GeC2N2Se2 (P-1)

GeC2N2Se2 was built from SnC2N2S2 (P-1) by replacing S by Se, then replacing Sn by Ge.

r2SCAN+rVV10: meta-GGA DFT (VASP), gave the structure
G0W0@r2SCAN: many-body GW (VASP), at the r2SCAN+rVV10 geometry
mBJ: DFT with a model potential (VASP), at the r2SCAN+rVV10 geometry

Computing times, on virtual CPUs of a shared Intel Xeon server
Method | k-points | One run
r2SCAN+rVV10 (VASP) | 5×4×3 | 4.4 min on 6 CPUs
mBJ (VASP) | 5×4×3 | 6.7 min on 2 CPUs
mTASK (VASP) | 5×4×3 | 32 min on 2 CPUs
PBE0-1/3 (VASP) | 3×2×2 | 2.8 min on 12 CPUs
HSE06 (VASP) | 3×2×2 | 3.4 min on 12 CPUs
G0W0@r2SCAN (VASP) | 3×2×1 | 10 min on 16 CPUs
evGW0@r2SCAN (VASP) | 3×2×1 | 9.8 min on 16 CPUs
One run is the wall time to compute the 14-atom cell from scratch, at fixed geometry with those k-points, plus any analysis of its bands, orbitals and charges, which differs between methods.

The G0W0@r2SCAN k-mesh misses a band edge, which was reached by a step of 0.21 eV along the r2SCAN+rVV10 bands. The formation energy's elemental references include diamond-cubic C.

The crystal is triclinic (P-1). Its primitive cell in POSCAR format:
GeC2N2Se2
1.0
4.8765 -0.0333 0.0726
-0.3564 5.638 -0.1545
-1.0969 -2.1909 10.3588
C N Se Ge
4 4 4 2
Direct
0.1873 0.418 0.8631
0.8127 0.582 0.1369
0.2035 0.7428 0.5109
0.7965 0.2572 0.4891
0.088 0.7678 0.6049
0.912 0.2322 0.3951
0.138 0.5974 0.8302
0.862 0.4026 0.1698
0.2765 0.1491 0.9083
0.7235 0.8509 0.0917
0.3878 0.7077 0.3735
0.6122 0.2923 0.6265
0.1324 0.2119 0.2481
0.8676 0.7881 0.7519

Property | Method and value
Band gap (eV) | r2SCAN+rVV10 gives 2.11, G0W0@r2SCAN gives 3.33, mBJ gives 2.40
Formation energy (eV/atom) | r2SCAN+rVV10 gives 0.310
Volume per atom (Å³) | r2SCAN+rVV10 gives 20.25
Harmonic-mean electron mass (m_e) | r2SCAN+rVV10 gives 0.702, mBJ gives 0.828

In r2SCAN+rVV10 the gap is nearly direct; the conduction edge is mainly Ge p and C p. The self-consistent evGW0@r2SCAN in the program VASP gives a band gap of 3.52 eV.

In r2SCAN+rVV10 it is unstable against its elements.